Relaxed structures: Rh2O3

Biaxial strain was applied to Rh2O3 in the (10-10) plane. Positive strain is tensile. The atoms and the rest of the lattice relaxed, so that the only stress is the imposed one.

Rh2O3 (R-3c), -1.5% biaxial strain in the (10-10) plane, relaxed in PBE (Quantum ESPRESSO):
{"group": "C2/c", "cell": {"a": 9.12, "b": 5.106, "c": 5.532, "beta": 123.54}, "sites": [["O", "4e", 0, 0.053, 0.25], ["O", "8f", 0.1501, 0.3974, 0.7512], ["Rh", "8f", 0.1003, 0.2499, 0.0497]]}

Rh2O3 (R-3c), -0.75% biaxial strain in the (10-10) plane, relaxed in PBE (Quantum ESPRESSO):
{"group": "C2/c", "cell": {"a": 9.049, "b": 5.145, "c": 5.544, "beta": 123.07}, "sites": [["O", "4e", 0, 0.0513, 0.25], ["O", "8f", 0.15, 0.3986, 0.7506], ["Rh", "8f", 0.0998, 0.25, 0.0487]]}

Rh2O3 (R-3c), +0.75% biaxial strain in the (10-10) plane, relaxed in PBE (Quantum ESPRESSO):
{"group": "C2/c", "cell": {"a": 8.911, "b": 5.223, "c": 5.569, "beta": 122.13}, "sites": [["O", "4e", 0, 0.0482, 0.25], ["O", "8f", 0.1497, 0.4009, 0.7494], ["Rh", "8f", 0.0988, 0.25, 0.0469]]}

Rh2O3 (R-3c), +1.5% biaxial strain in the (10-10) plane, relaxed in PBE (Quantum ESPRESSO):
{"group": "C2/c", "cell": {"a": 8.844, "b": 5.262, "c": 5.582, "beta": 121.67}, "sites": [["O", "4e", 0, 0.0468, 0.25], ["O", "8f", 0.1496, 0.4018, 0.7488], ["Rh", "8f", 0.0983, 0.2501, 0.0461]]}

Rh2O3 (R-3c), +1.5% biaxial strain in the (10-10) plane, other dimensions held, relaxed in PBE (Quantum ESPRESSO):
{"group": "C2/c", "cell": {"a": 8.979, "b": 5.262, "c": 5.615, "beta": 122.21}, "sites": [["O", "4e", 0, 0.0477, 0.25], ["O", "8f", 0.1494, 0.4005, 0.7495], ["Rh", "8f", 0.0986, 0.25, 0.0464]]}
